Ta2MoWCo8 (P-4m2)

Ta2MoWCo8 was built from Ta2NbWCo8 (P-4m2; itself made from TaCo2 by substitution) by replacing Nb by Mo.

We optimised the atoms and lattice with plane-wave r2SCAN in VASP, keeping the symmetry. For comparison we relaxed it with PBEsol (GPAW) and the machine-learned potential SevenNet-0.

Computing times, on virtual CPUs of a shared Intel Xeon server
Method | k-points | One run
r2SCAN (VASP) | 7×7×5 | not given
PBEsol (GPAW) | 7×7×5 | 88 s on 6 CPUs
MS2 (VASP) | 7×7×5 | not given
HSE06 (VASP) | 8×8×6 | not given
SevenNet-0 | n/a | under 1 s on 1 CPU
One run is the wall time to compute the 12-atom cell from scratch, at fixed geometry with those k-points, plus any analysis of its bands, orbitals and charges, which differs between methods. HSE06 (VASP) takes its exact exchange from every second k-point along each axis.

The properties listed below are for a state with no moment on Co. Optical values are for the mean permittivity over polarisations, from direct transitions, broadened by 0.1 eV or more, and lack excitons, local fields and phonons. They have a k-mesh of their own (10×10×8), which can leave them a few per cent off. Free electrons have Gaussian fillings of 0.2 eV here, and an assumed damping of 0.1 eV. In tests on known metals, the reflectance of orange or red light was typically 5 points off, but up to 30 in coloured ones such as copper and gold. In tests on known crystals, the index and extinction at 193 nm were typically 0.1 off, and at times 0.6. A review of the runs doubts the formation energy from r2SCAN (VASP) and HSE06 (VASP), as a missing or small moment may come from starting with too little spin, or none.

{"space_group": "P-4m2 (No. 115)", "abc_angstrom": [4.674, 4.674, 6.61], "angles": [90, 90, 90], "sites": [["Co", "4k", 0.5, 0.2484, 0.376], ["Co", "4j", 0.2495, 0, 0.1266], ["Mo", "1b", 0.5, 0.5, 0], ["Ta", "2g", 0, 0.5, 0.2472], ["W", "1d", 0, 0, 0.5]]}

Property | r2SCAN | PBEsol | SevenNet-0
Formation energy (eV/atom) | 0.080 | −0.130 | −0.199
Volume per atom (Å³) | 12.03 | 11.97 | 12.42
Reflectance at 589 nm (%) | 62.6 | 54.7 | n/a
Refractive index at 589 nm | 2.59 | 2.57 | n/a
Extinction coefficient at 193 nm | 2.51 | 2.28 | n/a
Bulk modulus (GPa) | n/a | n/a | 229

It has no band gap in r2SCAN, and the states at the Fermi level are mainly Co d. It has none in HSE06 either. In VASP, PBEsol gives a reflectance at 589 nm of 61.0% (while in GPAW it gives 54.7%) and an extinction coefficient at 193 nm of 2.57 (while in GPAW it gives 2.28).

At 0 K, SevenNet-0 finds no imaginary vibration in a supercell of 48 atoms. In r2SCAN it is unstable against its elements.